Computed properties of Ga7P4N3 (R3m)

This crystal was modelled from Al7P4As3 (R3m; itself made from AlP by substitution) by replacing Al by Ga, then replacing As by N.

Our DFT code relaxed the cell in r2SCAN, with our DFT code's soft PAW datasets, plane waves to 500 eV, Gaussian smearing of 0.02 eV. A copy was also relaxed with PBEsol (our DFT code) and the machine-learned potential PET-OMat-S.

Computing times, on virtual CPUs of a shared AMD EPYC server
Method | k-points | One run
r2SCAN (our DFT code) | 7×7×7 | 2.6 min on 1 CPU
r2SCAN (VASP) | 7×7×7 | not given
PBEsol (our DFT code) | 7×7×7 | 92 s on 1 CPU
mBEEF (VASP) | 7×7×7 | not given
r2SCAN+SOC (our DFT code) | 7×7×7 | 2 min on 4 CPUs
HSE06 (our DFT code) | 4×4×4 | 1.9 min on 2 CPUs
PET-OMat-S | n/a | under 1 s on 1 CPU
One run is the wall time to compute the 14-atom cell from scratch, at fixed geometry with those k-points, plus any analysis of its bands, orbitals and charges, which differs between methods. Semilocal runs correct the energies, forces and stresses of HSE06 (our DFT code) for a coarse k-mesh, and a single run's time leaves them out.

The formation energy's elemental references include orthorhombic P. The hardness isn't simulated, but is estimated as 0.151 times the shear modulus, by Teter's empirical rule. In tests on known covalent crystals, that was typically within 20% of the measured hardness, and at times 50% off. It leaves out the hardening of real samples by alloying, dopants and other defects.

data_Ga7P4N3
_symmetry_space_group_name_H-M 'R3m'
_symmetry_Int_Tables_number 160
_cell_length_a 3.577
_cell_length_b 3.577
_cell_length_c 61.778
_cell_angle_alpha 90
_cell_angle_beta 90
_cell_angle_gamma 120
loop_
_atom_site_label
_atom_site_fract_x
_atom_site_fract_y
_atom_site_fract_z
Ga1 0 0 0.9985
Ga2 0 0 0.2913
Ga3 0 0 0.5717
Ga4 0 0 0.852
Ga5 0 0 0.1449
Ga6 0 0 0.4253
Ga7 0 0 0.7181
P1 0 0 0.6094
P2 0 0 0.8901
P3 0 0 0.4632
P4 0 0 0.0364
N1 0 0 0.3228
N2 0 0 0.1766
N3 0 0 0.7497

At 0 K, PBEsol finds no imaginary vibration at the zone centre.

Formation energy (eV/atom): r2SCAN gives −0.297, PBEsol gives −0.225, PET-OMat-S gives −0.220
Volume per atom (Å³): r2SCAN gives 16.30, PBEsol gives 16.22, PET-OMat-S gives 16.82
Bulk modulus (GPa): PBEsol gives 105, PET-OMat-S gives 91
Vickers hardness estimate (GPa): PBEsol gives 8.3, PET-OMat-S gives 8.5

It has no band gap in r2SCAN. It has none in HSE06 either.